Relaxed structures: Y5InTe4

The outermost plane of In on both faces of a (001) film of Y5InTe4 was replaced by Al, Ga or Tl. The film has 30 atoms in its cell. They relaxed, at the in-plane lattice that an earlier step gave it.

A (001) film of Y5InTe4, about 9 Å thick (on the ordered crystal's own axes), relaxed in PBEsol:
30
Lattice="9.648 0 0 0 9.648 0 0 0 19.0881" pbc="T T F"
Te 5.764 1.915 6.327
Te 1.915 3.884 6.327
Te 7.733 5.764 6.327
Te 3.884 7.733 6.327
In 0 0 6.391
Y 2.832 0.958 6.641
Y 8.69 2.832 6.641
Y 0.958 6.816 6.641
Y 6.816 8.69 6.641
Y 4.824 4.824 6.68
Y 0 0 9.544
Te 2.934 0.918 9.544
Y 5.777 2.016 9.544
Te 8.73 2.934 9.544
Y 2.016 3.871 9.544
In 4.824 4.824 9.544
Y 7.632 5.777 9.544
Te 0.918 6.714 9.544
Y 3.871 7.632 9.544
Te 6.714 8.73 9.544
Y 2.832 0.958 12.447
Y 8.69 2.832 12.447
Y 4.824 4.824 12.408
Y 0.958 6.816 12.447
Y 6.816 8.69 12.447
In 0 0 12.697
Te 5.764 1.915 12.761
Te 1.915 3.884 12.761
Te 7.733 5.764 12.761
Te 3.884 7.733 12.761

A (001) film of Y5InTe4, about 9 Å thick (on the ordered crystal's own axes), with Al for the outermost In, relaxed in PBEsol:
30
Lattice="9.648 0 0 0 9.648 0 0 0 19.4363" pbc="T T F"
Te 5.746 1.904 6.506
Te 1.904 3.902 6.506
Te 7.744 5.746 6.506
Te 3.902 7.744 6.506
Al 0 0 6.658
Y 2.77 0.945 6.818
Y 8.703 2.77 6.818
Y 0.945 6.878 6.818
Y 6.878 8.703 6.818
Y 4.824 4.824 6.852
Y 0 0 9.718
Te 2.939 0.921 9.718
Y 5.781 2.015 9.718
Te 8.727 2.939 9.718
Y 2.015 3.867 9.718
In 4.824 4.824 9.718
Y 7.633 5.781 9.718
Te 0.921 6.709 9.718
Y 3.867 7.633 9.718
Te 6.709 8.727 9.718
Y 2.77 0.945 12.618
Y 8.703 2.77 12.618
Y 4.824 4.824 12.585
Y 0.945 6.878 12.618
Y 6.878 8.703 12.618
Al 0 0 12.778
Te 5.746 1.904 12.93
Te 1.904 3.902 12.93
Te 7.744 5.746 12.93
Te 3.902 7.744 12.93

A (001) film of Y5InTe4, about 9 Å thick (on the ordered crystal's own axes), with Ga for the outermost In, relaxed in PBEsol:
30
Lattice="9.648 0 0 0 9.648 0 0 0 19.4363" pbc="T T F"
Te 5.73 1.892 6.51
Te 1.892 3.918 6.51
Te 7.756 5.73 6.51
Te 3.918 7.756 6.51
Ga 0 0 6.745
Y 2.699 0.93 6.82
Y 8.718 2.699 6.82
Y 0.93 6.949 6.82
Y 6.949 8.718 6.82
Y 4.824 4.824 6.852
Y 0 0 9.718
Te 2.946 0.922 9.718
Y 5.79 2.016 9.718
Te 8.726 2.946 9.718
Y 2.016 3.858 9.718
In 4.824 4.824 9.718
Y 7.632 5.79 9.718
Te 0.922 6.702 9.718
Y 3.858 7.632 9.718
Te 6.702 8.726 9.718
Y 2.699 0.93 12.617
Y 8.718 2.699 12.617
Y 4.824 4.824 12.584
Y 0.93 6.949 12.617
Y 6.949 8.718 12.617
Ga 0 0 12.692
Te 5.73 1.892 12.926
Te 1.892 3.918 12.926
Te 7.756 5.73 12.926
Te 3.918 7.756 12.926

A (001) film of Y5InTe4, about 9 Å thick (on the ordered crystal's own axes), with Tl for the outermost In, relaxed in PBEsol:
30
Lattice="9.648 0 0 0 9.648 0 0 0 19.4363" pbc="T T F"
Te 5.762 1.914 6.499
Te 1.914 3.886 6.499
Te 7.734 5.762 6.499
Te 3.886 7.734 6.499
Tl 0 0 6.566
Y 2.827 0.958 6.813
Y 8.69 2.827 6.813
Y 0.958 6.821 6.813
Y 6.821 8.69 6.813
Y 4.824 4.824 6.855
Y 0 0 9.718
Te 2.934 0.918 9.718
Y 5.778 2.016 9.718
Te 8.73 2.934 9.718
Y 2.016 3.87 9.718
In 4.824 4.824 9.718
Y 7.632 5.778 9.718
Te 0.918 6.714 9.718
Y 3.87 7.632 9.718
Te 6.714 8.73 9.718
Y 2.827 0.958 12.623
Y 8.69 2.827 12.623
Y 4.824 4.824 12.581
Y 0.958 6.821 12.623
Y 6.821 8.69 12.623
Tl 0 0 12.87
Te 5.762 1.914 12.937
Te 1.914 3.886 12.937
Te 7.734 5.762 12.937
Te 3.886 7.734 12.937
